Relaxed structures: Ba2ZrTiO6

A uniaxial stress strained Ba2ZrTiO6 along [001]. Positive strain is tensile. The atoms and the rest of the lattice relaxed, so that the only stress is the imposed one.

Ba2ZrTiO6 (Pmm2), -0.75% uniaxial strain along [001], relaxed in r2SCAN (VASP):
{"group": "Pmm2", "cell": {"a": 4.123, "b": 8.156, "c": 4.144}, "sites": [["Ba", "2h", 0.5, 0.2407, 0.5813], ["O", "1a", 0, 0, 0.5471], ["O", "1b", 0, 0.5, 0.5706], ["O", "1c", 0.5, 0, 0.0688], ["O", "1d", 0.5, 0.5, 0.0705], ["O", "2g", 0, 0.2385, 0.0614], ["Ti", "1a", 0, 0, 0.1044], ["Zr", "1b", 0, 0.5, 0.0732]]}

Ba2ZrTiO6 (Pmm2), -0.75% uniaxial strain along [001], relaxed in PBEsol (VASP):
{"group": "Pmm2", "cell": {"a": 4.099, "b": 8.106, "c": 4.116}, "sites": [["Ba", "2h", 0.5, 0.2405, 0.5822], ["O", "1a", 0, 0, 0.5493], ["O", "1b", 0, 0.5, 0.5705], ["O", "1c", 0.5, 0, 0.069], ["O", "1d", 0.5, 0.5, 0.07], ["O", "2g", 0, 0.2385, 0.0598], ["Ti", "1a", 0, 0, 0.1041], ["Zr", "1b", 0, 0.5, 0.0733]]}

Ba2ZrTiO6 (Pmm2), +0.75% uniaxial strain along [001], relaxed in r2SCAN (VASP):
{"group": "Pmm2", "cell": {"a": 4.111, "b": 8.127, "c": 4.207}, "sites": [["Ba", "2h", 0.5, 0.241, 0.5842], ["O", "1a", 0, 0, 0.542], ["O", "1b", 0, 0.5, 0.5699], ["O", "1c", 0.5, 0, 0.0684], ["O", "1d", 0.5, 0.5, 0.0691], ["O", "2g", 0, 0.2386, 0.0594], ["Ti", "1a", 0, 0, 0.1084], ["Zr", "1b", 0, 0.5, 0.075]]}

Ba2ZrTiO6 (Pmm2), +0.75% uniaxial strain along [001], relaxed in PBEsol (VASP):
{"group": "Pmm2", "cell": {"a": 4.088, "b": 8.076, "c": 4.179}, "sites": [["Ba", "2h", 0.5, 0.2408, 0.5857], ["O", "1a", 0, 0, 0.5444], ["O", "1b", 0, 0.5, 0.5697], ["O", "1c", 0.5, 0, 0.0688], ["O", "1d", 0.5, 0.5, 0.067], ["O", "2g", 0, 0.2386, 0.0574], ["Ti", "1a", 0, 0, 0.1085], ["Zr", "1b", 0, 0.5, 0.0754]]}

Ba2ZrTiO6 (Pmm2), +1.5% uniaxial strain along [001], relaxed in r2SCAN (VASP):
{"group": "Pmm2", "cell": {"a": 4.106, "b": 8.112, "c": 4.238}, "sites": [["Ba", "2h", 0.5, 0.2412, 0.586], ["O", "1a", 0, 0, 0.5396], ["O", "1b", 0, 0.5, 0.5692], ["O", "1c", 0.5, 0, 0.0683], ["O", "1d", 0.5, 0.5, 0.0672], ["O", "2g", 0, 0.2386, 0.0584], ["Ti", "1a", 0, 0, 0.1103], ["Zr", "1b", 0, 0.5, 0.0765]]}

Ba2ZrTiO6 (Pmm2), +1.5% uniaxial strain along [001], relaxed in PBEsol (VASP):
{"group": "Pmm2", "cell": {"a": 4.082, "b": 8.062, "c": 4.21}, "sites": [["Ba", "2h", 0.5, 0.2409, 0.5882], ["O", "1a", 0, 0, 0.5422], ["O", "1b", 0, 0.5, 0.5688], ["O", "1c", 0.5, 0, 0.0688], ["O", "1d", 0.5, 0.5, 0.0636], ["O", "2g", 0, 0.2386, 0.0562], ["Ti", "1a", 0, 0, 0.1106], ["Zr", "1b", 0, 0.5, 0.0772]]}

Ba2ZrTiO6 (Pmm2), +1.5% uniaxial strain along [001], other dimensions held, relaxed in r2SCAN (VASP):
{"group": "Pmm2", "cell": {"a": 4.117, "b": 8.141, "c": 4.238}, "sites": [["Ba", "2h", 0.5, 0.2411, 0.5857], ["O", "1a", 0, 0, 0.5391], ["O", "1b", 0, 0.5, 0.5694], ["O", "1c", 0.5, 0, 0.0679], ["O", "1d", 0.5, 0.5, 0.0681], ["O", "2g", 0, 0.2386, 0.0589], ["Ti", "1a", 0, 0, 0.1102], ["Zr", "1b", 0, 0.5, 0.0761]]}

Ba2ZrTiO6 (Pmm2), +1.5% uniaxial strain along [001], other dimensions held, relaxed in PBEsol (VASP):
{"group": "Pmm2", "cell": {"a": 4.093, "b": 8.091, "c": 4.21}, "sites": [["Ba", "2h", 0.5, 0.2408, 0.5881], ["O", "1a", 0, 0, 0.5417], ["O", "1b", 0, 0.5, 0.5689], ["O", "1c", 0.5, 0, 0.0684], ["O", "1d", 0.5, 0.5, 0.0642], ["O", "2g", 0, 0.2386, 0.0567], ["Ti", "1a", 0, 0, 0.1104], ["Zr", "1b", 0, 0.5, 0.0768]]}
